CdAl2SiO6 (P-3m1)

CdAl2SiO6 was derived from HgAl2SiO6 (P-3m1; itself made from InFeO3 by substitution) by replacing Hg by Cd.

Structure relaxed by PBE+D3(BJ) in the program VASP. Also run on that structure: the hybrid HSE06@PBE (GPAW) and rSCAN (VASP). Relaxed separately: the machine-learned potential MACE-MPA-0+D3(BJ).

Computing times, on virtual CPUs of a shared server
Method | k-points | One run
PBE+D3(BJ) (VASP) | 12×12×2 | not given
rSCAN (VASP) | 12×12×2 | not given
HSE06@PBE (GPAW) | 6×6×1 | 2.3 min on 2 CPUs
MACE-MPA-0+D3(BJ) | n/a | under 1 s on 1 CPU
One run is the wall time to compute the 10-atom cell from scratch, at fixed geometry with those k-points, plus any analysis of its bands, orbitals and charges, which differs between methods.

Property | Method and value
Band gap (eV) | PBE+D3(BJ) gives 0.41, HSE06@PBE gives 2.12, rSCAN gives 0.93
Formation energy (eV/atom) | PBE+D3(BJ) gives −2.245, MACE-MPA-0+D3(BJ) gives −2.408
Volume per atom (Å³) | PBE+D3(BJ) gives 10.89, MACE-MPA-0+D3(BJ) gives 10.76
Bulk modulus (GPa) | MACE-MPA-0+D3(BJ) gives 115
Harmonic-mean electron mass (m_e) | PBE+D3(BJ) gives 0.394, rSCAN gives 0.414
Harmonic-mean hole mass (m_e) | PBE+D3(BJ) gives 1.34, rSCAN gives 1.38

In PBE+D3(BJ) the gap is direct; the valence edge is mainly O p; the conduction edge is mainly Si s and O s.

At 0 K, MACE-MPA-0+D3(BJ) finds no imaginary vibration in a supercell of 40 atoms.

The crystal is trigonal (P-3m1). Its primitive cell in POSCAR format:
CdAl2SiO6
1.0
2.9553 0 0
-1.4776 2.5593 0
0 0 14.3929
O Al Si Cd
6 2 1 1
Direct
0 0 0.7374
0 0 0.2626
0.6667 0.3333 0.4418
0.3333 0.6667 0.8976
0.6667 0.3333 0.1024
0.3333 0.6667 0.5582
0.3333 0.6667 0.7798
0.6667 0.3333 0.2202
0 0 0.5
0 0 0

Al has 4 O at 1.70 to 1.81 Å; Cd has 6 O at 2.25 Å; Si has 6 O at 1.90 Å.